Relaxed structures: ScZn2

Films of ScZn2 with (11-20) faces were cut to different thicknesses. Each has the bulk's composition, and bare surfaces. The in-plane lattice was held at the bulk's, and all atoms relaxed.

ScZn2 (P6/mmm), relaxed in r2SCAN+rVV10:
{"group": "P6/mmm", "cell": {"a": 4.294, "c": 3.174}, "sites": [["Sc", "1a", 0, 0, 0], ["Zn", "2d", "1/3", "2/3", 0.5]]}

The (11-20) surface of ScZn2 (P6/mmm), 4.3 Å film, relaxed in r2SCAN:
6
Lattice="3.1927 0 0 0 7.4604 0 0 0 15.1475" pbc="T T F"
Zn 1.596 1.287 6.398
Zn 1.596 6.173 6.398
Sc 0 3.73 6.814
Sc 0 0 8.333
Zn 1.596 2.443 8.749
Zn 1.596 5.018 8.749

The (11-20) surface of ScZn2 (P6/mmm), 4.3 Å film, relaxed in PBEsol:
6
Lattice="3.1387 0 0 0 7.4307 0 0 0 15.1475" pbc="T T F"
Zn 1.569 1.283 6.383
Zn 1.569 6.148 6.383
Sc 0 3.715 6.851
Sc 0 0 8.296
Zn 1.569 2.432 8.765
Zn 1.569 4.998 8.765

The (11-20) surface of ScZn2 (P6/mmm), 4.3 Å film, relaxed in r2SCAN+rVV10:
6
Lattice="3.1737 0 0 0 7.4368 0 0 0 15.1475" pbc="T T F"
Zn 1.587 1.281 6.399
Zn 1.587 6.156 6.399
Sc 0 3.718 6.806
Sc 0 0 8.341
Zn 1.587 2.438 8.749
Zn 1.587 4.999 8.749

The (11-20) surface of ScZn2 (P6/mmm), 6.4 Å film, relaxed in r2SCAN:
9
Lattice="3.1927 0 0 0 7.4604 0 0 0 17.295" pbc="T T F"
Zn 1.596 1.251 6.463
Zn 1.596 6.209 6.463
Sc 0 3.73 6.565
Sc 0 0 8.648
Zn 1.596 2.484 8.648
Zn 1.596 4.976 8.648
Sc 0 3.73 10.73
Zn 1.596 1.251 10.832
Zn 1.596 6.209 10.832

The (11-20) surface of ScZn2 (P6/mmm), 6.4 Å film, relaxed in PBEsol:
9
Lattice="3.1387 0 0 0 7.4307 0 0 0 17.295" pbc="T T F"
Zn 1.569 1.245 6.465
Zn 1.569 6.186 6.465
Sc 0 3.715 6.575
Sc 0 0 8.648
Zn 1.569 2.477 8.648
Zn 1.569 4.953 8.648
Sc 0 3.715 10.72
Zn 1.569 1.245 10.83
Zn 1.569 6.186 10.83

The (11-20) surface of ScZn2 (P6/mmm), 6.4 Å film, relaxed in r2SCAN+rVV10:
9
Lattice="3.1737 0 0 0 7.4368 0 0 0 17.295" pbc="T T F"
Zn 1.587 1.247 6.467
Zn 1.587 6.19 6.467
Sc 0 3.718 6.559
Sc 0 0 8.648
Zn 1.587 2.478 8.648
Zn 1.587 4.959 8.648
Sc 0 3.718 10.736
Zn 1.587 1.247 10.828
Zn 1.587 6.19 10.828

The (11-20) surface of ScZn2 (P6/mmm), 8.6 Å film, relaxed in r2SCAN:
12
Lattice="3.1927 0 0 0 7.4604 0 0 0 19.4426" pbc="T T F"
Zn 1.596 1.258 6.456
Zn 1.596 6.202 6.456
Sc 0 3.73 6.555
Sc 0 0 8.586
Zn 1.596 2.502 8.667
Zn 1.596 4.958 8.667
Zn 1.596 1.228 10.776
Zn 1.596 6.232 10.776
Sc 0 3.73 10.857
Sc 0 0 12.888
Zn 1.596 2.472 12.986
Zn 1.596 4.989 12.986

The (11-20) surface of ScZn2 (P6/mmm), 8.6 Å film, relaxed in PBEsol:
12
Lattice="3.1387 0 0 0 7.4307 0 0 0 19.4426" pbc="T T F"
Zn 1.569 1.252 6.457
Zn 1.569 6.179 6.457
Sc 0 3.715 6.571
Sc 0 0 8.588
Zn 1.569 2.49 8.67
Zn 1.569 4.941 8.67
Zn 1.569 1.226 10.772
Zn 1.569 6.205 10.772
Sc 0 3.715 10.855
Sc 0 0 12.872
Zn 1.569 2.464 12.986
Zn 1.569 4.967 12.986

The (11-20) surface of ScZn2 (P6/mmm), 8.6 Å film, relaxed in r2SCAN+rVV10:
12
Lattice="3.1737 0 0 0 7.4368 0 0 0 19.4426" pbc="T T F"
Zn 1.587 1.253 6.462
Zn 1.587 6.183 6.462
Sc 0 3.718 6.551
Sc 0 0 8.593
Zn 1.587 2.493 8.668
Zn 1.587 4.944 8.668
Zn 1.587 1.225 10.775
Sc 0 3.718 10.85
Zn 1.587 6.212 10.775
Sc 0 0 12.891
Zn 1.587 2.465 12.981
Zn 1.587 4.972 12.981

The (11-20) surface of ScZn2 (P6/mmm), 10.7 Å film, relaxed in r2SCAN:
15
Lattice="3.1927 0 0 0 7.4604 0 0 0 21.5901" pbc="T T F"
Zn 1.596 1.25 6.45
Zn 1.596 6.211 6.45
Sc 0 3.73 6.581
Sc 0 0 8.574
Zn 1.596 2.488 8.667
Zn 1.596 4.972 8.667
Zn 1.596 1.223 10.795
Sc 0 3.73 10.795
Zn 1.596 6.238 10.795
Zn 1.596 2.488 12.923
Zn 1.596 4.972 12.923
Sc 0 0 13.016
Sc 0 3.73 15.009
Zn 1.596 1.25 15.14
Zn 1.596 6.211 15.14

The (11-20) surface of ScZn2 (P6/mmm), 10.7 Å film, relaxed in PBEsol:
15
Lattice="3.1387 0 0 0 7.4307 0 0 0 21.5901" pbc="T T F"
Zn 1.569 1.245 6.458
Zn 1.569 6.186 6.458
Sc 0 3.715 6.592
Sc 0 0 8.584
Zn 1.569 2.478 8.671
Zn 1.569 4.953 8.671
Zn 1.569 1.22 10.795
Sc 0 3.715 10.795
Zn 1.569 6.21 10.795
Zn 1.569 2.478 12.919
Zn 1.569 4.953 12.919
Sc 0 0 13.007
Sc 0 3.715 14.998
Zn 1.569 1.245 15.132
Zn 1.569 6.186 15.132

The (11-20) surface of ScZn2 (P6/mmm), 10.7 Å film, relaxed in r2SCAN+rVV10:
15
Lattice="3.1737 0 0 0 7.4368 0 0 0 21.5901" pbc="T T F"
Zn 1.587 1.245 6.459
Zn 1.587 6.191 6.459
Sc 0 3.718 6.58
Sc 0 0 8.584
Zn 1.587 2.481 8.671
Zn 1.587 4.956 8.671
Zn 1.587 1.22 10.795
Sc 0 3.718 10.795
Zn 1.587 6.216 10.795
Zn 1.587 2.481 12.919
Zn 1.587 4.956 12.919
Sc 0 0 13.006
Sc 0 3.718 15.01
Zn 1.587 1.245 15.131
Zn 1.587 6.191 15.131
